Relaxed structures: BaTiO3

Shear strain was applied to BaTiO3 between [001] and [010]. The strain is the decrease of the right angle between them, in hundredths of a radian. Only the atoms relaxed in the strained cells.

BaTiO3 (Amm2), +0.75% shear strain between [001] and [010], relaxed in r2SCAN:
{"group": "Pm", "cell": {"a": 4.038, "b": 3.963, "c": 4.069, "beta": 90.32}, "sites": [["Ba", "1a", 0.0087, 0, 0.9896], ["O", "1a", 0.4918, 0, 0.5087], ["O", "1b", 0.4959, 0.5, 0.0202], ["O", "1b", 0.9829, 0.5, 0.5054], ["Ti", "1b", 0.5234, 0.5, 0.4733]]}

BaTiO3 (Amm2), +0.75% shear strain between [001] and [010], relaxed in PBEsol:
{"group": "Pm", "cell": {"a": 3.993, "b": 3.949, "c": 4.023, "beta": 90.21}, "sites": [["Ba", "1a", 0.0073, 0, 0.9908], ["O", "1a", 0.4931, 0, 0.5078], ["O", "1b", 0.4957, 0.5, 0.0157], ["O", "1b", 0.9877, 0.5, 0.506], ["Ti", "1b", 0.519, 0.5, 0.477]]}

BaTiO3 (Amm2), +1.5% shear strain between [001] and [010], relaxed in r2SCAN:
{"group": "Pm", "cell": {"a": 4.023, "b": 3.963, "c": 4.084, "beta": 90.32}, "sites": [["Ba", "1a", 0.0079, 0, 0.9887], ["O", "1a", 0.4922, 0, 0.5089], ["O", "1b", 0.4965, 0.5, 0.0217], ["O", "1b", 0.9847, 0.5, 0.5061], ["Ti", "1b", 0.5215, 0.5, 0.4719]]}

BaTiO3 (Amm2), +1.5% shear strain between [001] and [010], relaxed in PBEsol:
{"group": "Pm", "cell": {"a": 3.978, "b": 3.949, "c": 4.038, "beta": 90.21}, "sites": [["Ba", "1a", 0.0063, 0, 0.9898], ["O", "1a", 0.4937, 0, 0.5081], ["O", "1b", 0.4966, 0.5, 0.0173], ["O", "1b", 0.9896, 0.5, 0.5069], ["Ti", "1b", 0.5166, 0.5, 0.4752]]}

BaTiO3 (Amm2), +2.25% shear strain between [001] and [010], relaxed in r2SCAN:
{"group": "Pm", "cell": {"a": 4.008, "b": 3.963, "c": 4.099, "beta": 90.32}, "sites": [["Ba", "1a", 0.0072, 0, 0.9878], ["O", "1a", 0.4926, 0, 0.509], ["O", "1b", 0.497, 0.5, 0.0233], ["O", "1b", 0.9861, 0.5, 0.5069], ["Ti", "1b", 0.52, 0.5, 0.4702]]}

BaTiO3 (Amm2), +2.25% shear strain between [001] and [010], relaxed in PBEsol:
{"group": "Pm", "cell": {"a": 3.963, "b": 3.949, "c": 4.053, "beta": 90.21}, "sites": [["Ba", "1a", 0.0052, 0, 0.9888], ["O", "1a", 0.4946, 0, 0.5083], ["O", "1b", 0.4974, 0.5, 0.0188], ["O", "1b", 0.9916, 0.5, 0.5078], ["Ti", "1b", 0.5139, 0.5, 0.4736]]}
